Relaxed structures: Ir3Rh

One point defect at a time was put into Ir3Rh: Ir-on-Rh antisite; Ir vacancy (next to 12 Ir); Ir vacancy (next to 8 Ir and 4 Rh). The perfect cell has 32 atoms. Its lattice was held, and the atoms relaxed.

Ir3Rh (P4/mmm), relaxed in r2SCAN:
{"group": "P4/mmm", "cell": {"a": 2.71, "c": 7.669}, "sites": [["Ir", "1b", 0, 0, 0.5], ["Ir", "2h", 0.5, 0.5, 0.2509], ["Rh", "1a", 0, 0, 0]]}

Ir3Rh (P4/mmm), relaxed in PBEsol:
{"group": "P4/mmm", "cell": {"a": 2.7, "c": 7.637}, "sites": [["Ir", "1b", 0, 0, 0.5], ["Ir", "2h", 0.5, 0.5, 0.2506], ["Rh", "1a", 0, 0, 0]]}

Ir3Rh (P4/mmm), relaxed in r2SCAN+SOC:
{"group": "P4/mmm", "cell": {"a": 2.711, "c": 7.676}, "sites": [["Ir", "1b", 0, 0, 0.5], ["Ir", "2h", 0.5, 0.5, 0.2509], ["Rh", "1a", 0, 0, 0]]}

A neutral Ir-on-Rh antisite in Ir3Rh (P4/mmm), 32-atom cell, relaxed in r2SCAN:
{"group": "I4/mmm", "cell": {"a": 7.666, "c": 15.339}, "sites": [["Ir", "2a", 0, 0, 0], ["Ir", "4d", 0, 0.5, 0.25], ["Ir", "4e", 0, 0, 0.2504], ["Ir", "8f", 0.25, 0.25, 0.25], ["Ir", "16n", 0, 0.2498, 0.1254], ["Ir", "16n", 0, 0.2499, 0.3747], ["Rh", "2b", 0, 0, 0.5], ["Rh", "4c", 0, 0.5, 0], ["Rh", "8h", 0.2493, 0.2493, 0]]}

A neutral Ir-on-Rh antisite in Ir3Rh (P4/mmm), 32-atom cell, relaxed in PBEsol:
{"group": "I4/mmm", "cell": {"a": 7.636, "c": 15.273}, "sites": [["Ir", "2a", 0, 0, 0], ["Ir", "4d", 0, 0.5, 0.25], ["Ir", "4e", 0, 0, 0.2504], ["Ir", "8f", 0.25, 0.25, 0.25], ["Ir", "16n", 0, 0.2498, 0.1253], ["Ir", "16n", 0, 0.25, 0.3748], ["Rh", "2b", 0, 0, 0.5], ["Rh", "4c", 0, 0.5, 0], ["Rh", "8h", 0.2494, 0.2494, 0]]}

A neutral Ir-on-Rh antisite in Ir3Rh (P4/mmm), 32-atom cell, relaxed in r2SCAN+SOC:
{"group": "I4/mmm", "cell": {"a": 7.668, "c": 15.353}, "sites": [["Ir", "2a", 0, 0, 0], ["Ir", "4d", 0, 0.5, 0.25], ["Ir", "4e", 0, 0, 0.2505], ["Ir", "8f", 0.25, 0.25, 0.25], ["Ir", "16n", 0, 0.2498, 0.1254], ["Ir", "16n", 0, 0.25, 0.3746], ["Rh", "2b", 0, 0, 0.5], ["Rh", "4c", 0, 0.5, 0], ["Rh", "8h", 0.2494, 0.2494, 0]]}

A neutral Ir vacancy (next to 12 Ir) in Ir3Rh (P4/mmm), 32-atom cell, relaxed in r2SCAN:
{"group": "I4/mmm", "cell": {"a": 7.666, "c": 15.339}, "sites": [["Ir", "2b", 0, 0, 0.5], ["Ir", "4c", 0, 0.5, 0], ["Ir", "8h", 0.2492, 0.2492, 0], ["Ir", "16n", 0, 0.2457, 0.1222], ["Ir", "16n", 0, 0.2507, 0.3742], ["Rh", "4d", 0, 0.5, 0.25], ["Rh", "4e", 0, 0, 0.2487], ["Rh", "8f", 0.25, 0.25, 0.25]]}

A neutral Ir vacancy (next to 12 Ir) in Ir3Rh (P4/mmm), 32-atom cell, relaxed in PBEsol:
{"group": "I4/mmm", "cell": {"a": 7.636, "c": 15.273}, "sites": [["Ir", "2b", 0, 0, 0.5], ["Ir", "4c", 0, 0.5, 0], ["Ir", "8h", 0.249, 0.249, 0], ["Ir", "16n", 0, 0.246, 0.1225], ["Ir", "16n", 0, 0.2507, 0.3741], ["Rh", "4d", 0, 0.5, 0.25], ["Rh", "4e", 0, 0, 0.2488], ["Rh", "8f", 0.25, 0.25, 0.25]]}

A neutral Ir vacancy (next to 12 Ir) in Ir3Rh (P4/mmm), 32-atom cell, relaxed in r2SCAN+SOC:
{"group": "I4/mmm", "cell": {"a": 7.668, "c": 15.353}, "sites": [["Ir", "2b", 0, 0, 0.5], ["Ir", "4c", 0, 0.5, 0], ["Ir", "8h", 0.2489, 0.2489, 0], ["Ir", "16n", 0, 0.2456, 0.1221], ["Ir", "16n", 0, 0.2506, 0.3742], ["Rh", "4d", 0, 0.5, 0.25], ["Rh", "4e", 0, 0, 0.2487], ["Rh", "8f", 0.25, 0.25, 0.25]]}

A neutral Ir vacancy (next to 8 Ir and 4 Rh) in Ir3Rh (P4/mmm), 32-atom cell, relaxed in r2SCAN:
{"group": "I4mm", "cell": {"a": 7.666, "c": 15.339}, "sites": [["Ir", "2a", 0, 0, 0.3735], ["Ir", "2a", 0, 0, 0.6253], ["Ir", "2a", 0, 0, 0.876], ["Ir", "4b", 0, 0.5, 0.1258], ["Ir", "4b", 0, 0.5, 0.3741], ["Ir", "8c", 0.2497, 0.2497, 0.1252], ["Ir", "8c", 0.2499, 0.2499, 0.8746], ["Ir", "8d", 0, 0.2468, 0.248], ["Ir", "8d", 0, 0.2506, 0.7511], ["Rh", "8d", 0, 0.2475, 0.0024], ["Rh", "8d", 0, 0.2515, 0.4987]]}

A neutral Ir vacancy (next to 8 Ir and 4 Rh) in Ir3Rh (P4/mmm), 32-atom cell, relaxed in PBEsol:
{"group": "I4mm", "cell": {"a": 7.636, "c": 15.273}, "sites": [["Ir", "2a", 0, 0, 0.3738], ["Ir", "2a", 0, 0, 0.6251], ["Ir", "2a", 0, 0, 0.8761], ["Ir", "4b", 0, 0.5, 0.1255], ["Ir", "4b", 0, 0.5, 0.3744], ["Ir", "8c", 0.2496, 0.2496, 0.1251], ["Ir", "8c", 0.2499, 0.2499, 0.8748], ["Ir", "8d", 0, 0.247, 0.2481], ["Ir", "8d", 0, 0.2505, 0.751], ["Rh", "8d", 0, 0.2477, 0.0022], ["Rh", "8d", 0, 0.2514, 0.4988]]}

A neutral Ir vacancy (next to 8 Ir and 4 Rh) in Ir3Rh (P4/mmm), 32-atom cell, relaxed in r2SCAN+SOC:
{"group": "I4mm", "cell": {"a": 7.668, "c": 15.353}, "sites": [["Ir", "2a", 0, 0, 0.3734], ["Ir", "2a", 0, 0, 0.6253], ["Ir", "2a", 0, 0, 0.8761], ["Ir", "4b", 0, 0.5, 0.1258], ["Ir", "4b", 0, 0.5, 0.3742], ["Ir", "8c", 0.2495, 0.2495, 0.1252], ["Ir", "8c", 0.2499, 0.2499, 0.8746], ["Ir", "8d", 0, 0.2468, 0.2479], ["Ir", "8d", 0, 0.2505, 0.7511], ["Rh", "8d", 0, 0.2475, 0.0023], ["Rh", "8d", 0, 0.2513, 0.4988]]}
